Relaxed structures: SnSSe

A uniaxial stress strained a sheet of SnSSe along a shortest lattice vector. Positive strain is tensile. The atoms and the rest of the lattice relaxed, so that the only stress is the imposed one.

A sheet of SnSSe, relaxed in optB88-vdW (CP2K):
3
Lattice="-1.9094 -3.3071 0 3.8188 0 0 0 0 16.085" pbc="T T F"
Se 0 0 6.488
Sn 1.909 -1.102 8.118
S 0 -2.205 9.596

A sheet of SnSSe, -2.4% uniaxial strain along a shortest lattice vector, relaxed in r2SCAN (VASP):
3
Lattice="-1.8318 -3.2698 0 3.6637 0 0 0 0 16.085" pbc="T T F"
Se 1.832 -3.265 6.512
Sn 1.832 -1.093 8.119
S 0 -2.181 9.571

A sheet of SnSSe, -2.4% uniaxial strain along a shortest lattice vector, relaxed in PBEsol (VASP):
3
Lattice="-1.8176 -3.2442 0 3.6352 0 0 0 0 16.085" pbc="T T F"
Se 1.818 -3.236 6.498
Sn 1.818 -1.084 8.119
S 0 -2.168 9.585

A sheet of SnSSe, -2.4% uniaxial strain along a shortest lattice vector, relaxed in optB88-vdW (CP2K):
3
Lattice="-1.8636 -3.326 0 3.7272 0 0 0 0 16.085" pbc="T T F"
Se 1.864 -3.322 6.478
Sn 1.864 -1.113 8.118
S 0 -2.217 9.606

A sheet of SnSSe, -1.2% uniaxial strain along a shortest lattice vector, relaxed in r2SCAN (VASP):
3
Lattice="-1.8544 -3.2604 0 3.7087 0 0 0 0 16.085" pbc="T T F"
Se 1.854 -3.259 6.518
Sn 1.854 -1.088 8.119
S 0 -2.174 9.565

A sheet of SnSSe, -1.2% uniaxial strain along a shortest lattice vector, relaxed in PBEsol (VASP):
3
Lattice="-1.8399 -3.235 0 3.6799 0 0 0 0 16.085" pbc="T T F"
Se 1.84 -3.231 6.504
Sn 1.84 -1.08 8.119
S 0 -2.159 9.579

A sheet of SnSSe, -1.2% uniaxial strain along a shortest lattice vector, relaxed in optB88-vdW (CP2K):
3
Lattice="-1.8865 -3.3167 0 3.773 0 0 0 0 16.085" pbc="T T F"
Se 1.887 -3.315 6.483
Sn 1.887 -1.108 8.118
S 0 -2.211 9.601

A sheet of SnSSe, +1.2% uniaxial strain along a shortest lattice vector, relaxed in r2SCAN (VASP):
3
Lattice="-1.8994 -3.2406 0 3.7988 0 0 0 0 16.085" pbc="T T F"
Se 0 -0.001 6.529
Sn 1.899 -1.078 8.119
S 0 -2.161 9.554

A sheet of SnSSe, +1.2% uniaxial strain along a shortest lattice vector, relaxed in PBEsol (VASP):
3
Lattice="-1.8846 -3.2158 0 3.7692 0 0 0 0 16.085" pbc="T T F"
Se 0 -0.003 6.516
Sn 1.885 -1.071 8.119
S 0 -2.142 9.567

A sheet of SnSSe, +1.2% uniaxial strain along a shortest lattice vector, relaxed in optB88-vdW (CP2K):
3
Lattice="-1.9323 -3.2973 0 3.8647 0 0 0 0 16.085" pbc="T T F"
Se 0 -0.001 6.493
Sn 1.932 -1.097 8.118
S 0 -2.199 9.591

A sheet of SnSSe, +2.4% uniaxial strain along a shortest lattice vector, relaxed in r2SCAN (VASP):
3
Lattice="-1.9219 -3.2305 0 3.8439 0 0 0 0 16.085" pbc="T T F"
Se 0 -0.001 6.535
Sn 1.922 -1.074 8.119
S 0 -2.156 9.549

A sheet of SnSSe, +2.4% uniaxial strain along a shortest lattice vector, relaxed in PBEsol (VASP):
3
Lattice="-1.907 -3.2059 0 3.8139 0 0 0 0 16.085" pbc="T T F"
Se 0 -0.005 6.522
Sn 1.907 -1.066 8.119
S 0 -2.135 9.561

A sheet of SnSSe, +2.4% uniaxial strain along a shortest lattice vector, relaxed in optB88-vdW (CP2K):
3
Lattice="-1.9553 -3.2873 0 3.9105 0 0 0 0 16.085" pbc="T T F"
Se 0 -0.001 6.498
Sn 1.955 -1.092 8.118
S 0 -2.194 9.586

A sheet of SnSSe, +2.4% uniaxial strain along a shortest lattice vector, other dimensions held, relaxed in r2SCAN (VASP):
3
Lattice="-1.9219 -3.2509 0 3.8439 0 0 0 0 16.085" pbc="T T F"
Se 0 -0.001 6.539
Sn 1.922 -1.081 8.118
S 0 -2.17 9.545

A sheet of SnSSe, +2.4% uniaxial strain along a shortest lattice vector, other dimensions held, relaxed in PBEsol (VASP):
3
Lattice="-1.907 -3.2256 0 3.8139 0 0 0 0 16.085" pbc="T T F"
Se 0 -0.003 6.526
Sn 1.907 -1.073 8.119
S 0 -2.149 9.557

A sheet of SnSSe, +2.4% uniaxial strain along a shortest lattice vector, other dimensions held, relaxed in optB88-vdW (CP2K):
3
Lattice="-1.9553 -3.3072 0 3.9105 0 0 0 0 16.085" pbc="T T F"
Se 0 0 6.502
Sn 1.955 -1.099 8.118
S 0 -2.208 9.583
